Relaxed structures: ZrTa5C6

In ZrTa5C6, one C atom in 24 (site 1 of 3) was replaced by B, N or S. All runs used one cell of 48 atoms, in which the atoms and the lattice relaxed.

ZrTa5C6 (P-3m1), relaxed in r2SCAN:
{"group": "P-3m1", "cell": {"a": 3.18, "c": 15.606}, "sites": [["C", "2c", 0, 0, 0.254], ["C", "2d", "1/3", "2/3", 0.418], ["C", "2d", "1/3", "2/3", 0.909], ["Ta", "1b", 0, 0, 0.5], ["Ta", "2d", "1/3", "2/3", 0.1711], ["Ta", "2d", "1/3", "2/3", 0.6644], ["Zr", "1a", 0, 0, 0]]}

B substituting for C (site 1 of 3) in ZrTa5C6 (P-3m1), 1 in 24, relaxed in r2SCAN:
{"group": "P3m1", "cell": {"a": 6.368, "c": 15.616}, "sites": [["B", "1a", 0, 0, 0.2537], ["C", "1a", 0, 0, 0.7461], ["C", "1b", "1/3", "2/3", 0.0898], ["C", "1b", "1/3", "2/3", 0.5825], ["C", "1c", "2/3", "1/3", 0.419], ["C", "1c", "2/3", "1/3", 0.9088], ["C", "3d", 0.1667, 0.3334, 0.9089], ["C", "3d", 0.1669, 0.3339, 0.4184], ["C", "3d", 0.3334, 0.1667, 0.5822], ["C", "3d", 0.3342, 0.1671, 0.0903], ["C", "3d", 0.5, 0.0001, 0.7461], ["C", "3d", 0.5001, 0.0001, 0.254], ["Ta", "1a", 0, 0, 0.5004], ["Ta", "1b", "1/3", "2/3", 0.3357], ["Ta", "1b", "1/3", "2/3", 0.8287], ["Ta", "1c", "2/3", "1/3", 0.1709], ["Ta", "1c", "2/3", "1/3", 0.6644], ["Ta", "3d", 0.0012, 0.5006, 0.5006], ["Ta", "3d", 0.1667, 0.3334, 0.6646], ["Ta", "3d", 0.1673, 0.3347, 0.1707], ["Ta", "3d", 0.3332, 0.1666, 0.8287], ["Ta", "3d", 0.3346, 0.1673, 0.336], ["Zr", "1a", 0, 0, 0.9999], ["Zr", "3d", 0.5002, 0.0005, 0.9996]]}

B substituting for C (site 1 of 3) in ZrTa5C6 (P-3m1), 1 in 24, relaxed in PBEsol:
{"group": "P3m1", "cell": {"a": 6.333, "c": 15.528}, "sites": [["B", "1a", 0, 0, 0.2536], ["C", "1a", 0, 0, 0.7463], ["C", "1b", "1/3", "2/3", 0.0894], ["C", "1b", "1/3", "2/3", 0.5826], ["C", "1c", "2/3", "1/3", 0.419], ["C", "1c", "2/3", "1/3", 0.9091], ["C", "3d", 0.1667, 0.3333, 0.9092], ["C", "3d", 0.1669, 0.3338, 0.4183], ["C", "3d", 0.3333, 0.1667, 0.5823], ["C", "3d", 0.3341, 0.167, 0.0901], ["C", "3d", 0.5, 0, 0.7462], ["C", "3d", 0.5, 0.0001, 0.2538], ["Ta", "1a", 0, 0, 0.5003], ["Ta", "1b", "1/3", "2/3", 0.3357], ["Ta", "1b", "1/3", "2/3", 0.8287], ["Ta", "1c", "2/3", "1/3", 0.1708], ["Ta", "1c", "2/3", "1/3", 0.6645], ["Ta", "3d", 0.0008, 0.5004, 0.5006], ["Ta", "3d", 0.1665, 0.3331, 0.6647], ["Ta", "3d", 0.1678, 0.3356, 0.1704], ["Ta", "3d", 0.333, 0.1665, 0.8287], ["Ta", "3d", 0.3358, 0.1679, 0.3362], ["Zr", "1a", 0, 0, 0.9999], ["Zr", "3d", 0.5003, 0.0005, 0.9995]]}

N substituting for C (site 1 of 3) in ZrTa5C6 (P-3m1), 1 in 24, relaxed in r2SCAN:
{"group": "P3m1", "cell": {"a": 6.357, "c": 15.596}, "sites": [["C", "1a", 0, 0, 0.746], ["C", "1b", "1/3", "2/3", 0.0907], ["C", "1b", "1/3", "2/3", 0.5813], ["C", "1c", "2/3", "1/3", 0.4184], ["C", "1c", "2/3", "1/3", 0.909], ["C", "3d", 0.0003, 0.5001, 0.746], ["C", "3d", 0.0009, 0.5005, 0.2537], ["C", "3d", 0.1662, 0.3325, 0.4173], ["C", "3d", 0.1665, 0.3331, 0.9092], ["C", "3d", 0.332, 0.166, 0.0917], ["C", "3d", 0.3323, 0.1661, 0.582], ["N", "1a", 0, 0, 0.2552], ["Ta", "1a", 0, 0, 0.4992], ["Ta", "1b", "1/3", "2/3", 0.3357], ["Ta", "1b", "1/3", "2/3", 0.8287], ["Ta", "1c", "2/3", "1/3", 0.1713], ["Ta", "1c", "2/3", "1/3", 0.6646], ["Ta", "3d", 0.1663, 0.3326, 0.6645], ["Ta", "3d", 0.17, 0.34, 0.1705], ["Ta", "3d", 0.3333, 0.1667, 0.8289], ["Ta", "3d", 0.3443, 0.1722, 0.3363], ["Ta", "3d", 0.5021, 0.0041, 0.4995], ["Zr", "1a", 0, 0, 0.0008], ["Zr", "3d", 0.0004, 0.5002, 0.0001]]}

N substituting for C (site 1 of 3) in ZrTa5C6 (P-3m1), 1 in 24, relaxed in PBEsol:
{"group": "P3m1", "cell": {"a": 6.321, "c": 15.512}, "sites": [["C", "1a", 0, 0, 0.7462], ["C", "1b", "1/3", "2/3", 0.0905], ["C", "1b", "1/3", "2/3", 0.5814], ["C", "1c", "2/3", "1/3", 0.418], ["C", "1c", "2/3", "1/3", 0.9094], ["C", "3d", 0.0002, 0.5001, 0.7462], ["C", "3d", 0.0007, 0.5004, 0.2536], ["C", "3d", 0.1663, 0.3326, 0.4173], ["C", "3d", 0.1665, 0.3331, 0.9096], ["C", "3d", 0.3322, 0.1661, 0.0913], ["C", "3d", 0.3325, 0.1663, 0.5821], ["N", "1a", 0, 0, 0.2549], ["Ta", "1a", 0, 0, 0.4993], ["Ta", "1b", "1/3", "2/3", 0.3355], ["Ta", "1b", "1/3", "2/3", 0.829], ["Ta", "1c", "2/3", "1/3", 0.1712], ["Ta", "1c", "2/3", "1/3", 0.6646], ["Ta", "3d", 0.1664, 0.3328, 0.6645], ["Ta", "3d", 0.1694, 0.3389, 0.1705], ["Ta", "3d", 0.3333, 0.1667, 0.8291], ["Ta", "3d", 0.3418, 0.1709, 0.336], ["Ta", "3d", 0.5016, 0.0031, 0.4996], ["Zr", "1a", 0, 0, 0.0007], ["Zr", "3d", 0.0004, 0.5002, 0.0001]]}

S substituting for C (site 1 of 3) in ZrTa5C6 (P-3m1), 1 in 24, relaxed in r2SCAN:
{"group": "P3m1", "cell": {"a": 6.397, "c": 15.712}, "sites": [["C", "1a", 0, 0, 0.7462], ["C", "1b", "1/3", "2/3", 0.0822], ["C", "1b", "1/3", "2/3", 0.5831], ["C", "1c", "2/3", "1/3", 0.4302], ["C", "1c", "2/3", "1/3", 0.9068], ["C", "3d", 0.0002, 0.5001, 0.7462], ["C", "3d", 0.0012, 0.5006, 0.2529], ["C", "3d", 0.1661, 0.3323, 0.9075], ["C", "3d", 0.1665, 0.333, 0.4187], ["C", "3d", 0.3313, 0.1657, 0.5836], ["C", "3d", 0.3331, 0.1665, 0.0894], ["S", "1a", 0, 0, 0.2573], ["Ta", "1a", 0, 0, 0.5013], ["Ta", "1b", "1/3", "2/3", 0.3353], ["Ta", "1b", "1/3", "2/3", 0.8277], ["Ta", "1c", "2/3", "1/3", 0.171], ["Ta", "1c", "2/3", "1/3", 0.6658], ["Ta", "3d", 0.1663, 0.3327, 0.6669], ["Ta", "3d", 0.1788, 0.3575, 0.1632], ["Ta", "3d", 0.3329, 0.1665, 0.8271], ["Ta", "3d", 0.3697, 0.1848, 0.3433], ["Ta", "3d", 0.5016, 0.0032, 0.5016], ["Zr", "1a", 0, 0, 0.9989], ["Zr", "3d", 0.5001, 0.0003, 0.9977]]}

S substituting for C (site 1 of 3) in ZrTa5C6 (P-3m1), 1 in 24, relaxed in PBEsol:
{"group": "P3m1", "cell": {"a": 6.361, "c": 15.613}, "sites": [["C", "1a", 0, 0, 0.7463], ["C", "1b", "1/3", "2/3", 0.0819], ["C", "1b", "1/3", "2/3", 0.5831], ["C", "1c", "2/3", "1/3", 0.4291], ["C", "1c", "2/3", "1/3", 0.9073], ["C", "3d", 0.0001, 0.5001, 0.7464], ["C", "3d", 0.0009, 0.5005, 0.253], ["C", "3d", 0.1662, 0.3323, 0.9079], ["C", "3d", 0.1664, 0.3329, 0.4185], ["C", "3d", 0.3314, 0.1657, 0.5836], ["C", "3d", 0.3329, 0.1665, 0.0893], ["S", "1a", 0, 0, 0.2568], ["Ta", "1a", 0, 0, 0.5011], ["Ta", "1b", "1/3", "2/3", 0.3354], ["Ta", "1b", "1/3", "2/3", 0.8279], ["Ta", "1c", "2/3", "1/3", 0.1709], ["Ta", "1c", "2/3", "1/3", 0.6657], ["Ta", "3d", 0.1664, 0.3329, 0.6665], ["Ta", "3d", 0.1784, 0.3568, 0.1634], ["Ta", "3d", 0.333, 0.1665, 0.8275], ["Ta", "3d", 0.3669, 0.1835, 0.3429], ["Ta", "3d", 0.5013, 0.0025, 0.5017], ["Zr", "1a", 0, 0, 0.999], ["Zr", "3d", 0.5002, 0.0004, 0.9977]]}
